Cs2Li3AgCl4I2 (P1)

This crystal was modelled from CsCu2Cl2I (P21/m) by replacing Cu by Li, then replacing 25% of the Li by Ag in an ordered pattern.

The geometry is from r2SCAN (500 eV cutoff). Single-point runs followed with the hybrid HSE06. Values from PBEsol follow a separate relaxation.

Computing times, on virtual CPUs of a shared Intel Xeon server
Method | k-points | One run
r2SCAN | 4×4×3 | 3.1 min on 2 CPUs
PBEsol | 4×4×3 | 3.5 min on 1 CPU
r2SCAN+D3(BJ)-ATM+SOC | 4×4×3 | 8.6 min on 2 CPUs
HSE06 | 2×2×2 | 3.2 min on 1 CPU
One run is the wall time to compute the 12-atom cell from scratch, at fixed geometry with those k-points, plus any analysis of its bands, orbitals and charges, which differs between methods.

Spin-orbit coupling is left out of the properties listed below, though the crystal holds I. The formation energy's elemental references include the I2 molecule.

The crystal is triclinic (P1). Its primitive cell in POSCAR format:
Cs2Li3AgCl4I2
1.0
7.675 -0.0361 0.2681
-0.0269 6.0571 -0.0352
-2.8507 -0.0366 8.2316
Cl Ag Li I Cs
4 1 3 2 2
Direct
0.106 0.7288 0.724
0.8743 0.2546 0.2685
0.6305 0.7626 0.3835
0.3651 0.2625 0.5954
0.3798 0.999 0.8287
0.6407 0.0056 0.1888
0.6455 0.5024 0.1999
0.3496 0.4988 0.7972
0.6899 0.734 0.9316
0.3176 0.2629 0.0774
0.1622 0.763 0.3446
0.8387 0.2259 0.6602

Method | Band gap (eV) | Formation energy (eV/atom) | Volume per atom (Å³) | Mean static permittivity
r2SCAN | 4.19 | −1.743 | 32.27 | 6.1
HSE06 | 4.85 | n/a | n/a | n/a
PBEsol | 3.61 | −1.563 | 30.95 | n/a

In r2SCAN the gap is direct; the valence edge is mainly I p, Ag d and Cl p.

At 0 K, r2SCAN finds no imaginary vibration at the zone centre, though PBEsol finds a vibration that is very soft or unstable. Its r2SCAN energy of mixing from CsLi2Cl2I and CsAg2Cl2I in the P21/m structure is +5 meV/atom.